HgMg2Zn2STe4 (P1)

This crystal was built from HgZn4STe4 (I-4; itself made from ZnTe by substitution) by replacing 50% of the Zn by Cd in an ordered pattern, then rearranging the Cd and Zn atoms into a pattern of space group P1, then replacing Cd by Mg.

How was it computed?
r2SCAN: meta-GGA DFT (VASP), gave the structure
HSE06: hybrid DFT (VASP), at the r2SCAN geometry

Computing times, on virtual CPUs of a shared AMD EPYC server
Method | k-points | One run
r2SCAN (VASP) | 3×3×2 | not given
r2SCAN (GPAW) | 3×3×2 | 70 min on 8 CPUs
LAK (VASP) | 3×3×2 | not given
HSE06 (VASP) | 2×2×1 | not given
B1WC (VASP) | 2×2×1 | not given
One run is the wall time to compute the 20-atom cell from scratch, at fixed geometry with those k-points, plus any analysis of its bands, orbitals and charges, which differs between methods.

Spin-orbit coupling is left out of the properties listed below, though the crystal holds Hg and Te. The formation energy's elemental references include the S8 molecule.

What does the calculation predict?
Method | Band gap (eV) | Formation energy (eV/atom) | Volume per atom (Å³) | Harmonic-mean electron mass (m_e)
r2SCAN | 1.50 | −0.748 | 29.50 | 0.137
HSE06 | 1.94 | n/a | n/a | n/a

In r2SCAN the gap is direct; the valence edge is mainly Te p; the conduction edge is mainly Zn s and Te s. PBEsol in the program VASP disagrees on the band gap, giving 1.00 eV.

What is known of its stability?
At 0 K, the machine-learned potential SevenNet-0 finds no imaginary vibration in a supercell of 80 atoms.

Where are the atoms?
The crystal is triclinic (P1). Its primitive cell in extended XYZ format, in Å:
20
Lattice="-4.9003 4.8891 3.1024 -4.8774 -4.8758 -3.0871 4.8808 -4.8808 9.2639" pbc="T T T"
S -4.819 -4.93 3.025
S -0.069 0.052 0.073
Mg -0.903 -1.756 11.018
Mg -1.75 0.885 7.516
Mg -8.008 -0.875 1.412
Mg -4.049 -3.063 7.898
Zn -0.904 -1.806 4.741
Zn -1.828 0.904 1.441
Zn -3.078 -5.757 4.464
Zn -3.957 -3.126 1.7
Te -2.836 -0.996 9.225
Te -2.813 -1.054 3.006
Te 1.091 -2.785 9.326
Te 0.979 -2.815 3.185
Te -5.876 -2.128 0.089
Te -1.094 -6.892 3.153
Te -2.075 -3.846 0.005
Te -2.084 -3.824 6.047
Hg -0.04 -4.858 7.734
Hg -4.852 -0.008 4.641